Relaxed structures: MgAg

In MgAg, every Ag atom was replaced by Y, La or Au. Each began in the structure of MgAg, and the atoms and the lattice relaxed within its symmetry.

MgAu (Pm-3m), relaxed in WC (SIESTA):
{"group": "Pm-3m", "cell": {"a": 3.269}, "sites": [["Au", "1a", 0, 0, 0], ["Mg", "1b", 0.5, 0.5, 0.5]]}
